Relaxed structures: In6AsSb5

In In6AsSb5, every In atom was replaced by Al or Ga. Each began in the structure of In6AsSb5, and the atoms and the lattice relaxed within its symmetry.

Ga6AsSb5 (Pm), held on the lattice of In6AsSb5, relaxed in PBEsol (VASP):
{"group": "Pm", "cell": {"a": 7.898, "b": 4.568, "c": 11.166, "beta": 90.09}, "sites": [["As", "1b", 0.1682, 0.5, 0.0843], ["Ga", "1a", 0.0121, 0, 0.0077], ["Ga", "1a", 0.3321, 0, 0.6635], ["Ga", "1a", 0.6662, 0, 0.3339], ["Ga", "1b", 0.1684, 0.5, 0.3205], ["Ga", "1b", 0.4864, 0.5, 0.0055], ["Ga", "1b", 0.8347, 0.5, 0.6693], ["Sb", "1a", 0.003, 0, 0.7536], ["Sb", "1a", 0.3315, 0, 0.4109], ["Sb", "1a", 0.6647, 0, 0.0849], ["Sb", "1b", 0.4969, 0.5, 0.7506], ["Sb", "1b", 0.8358, 0.5, 0.4154]]}
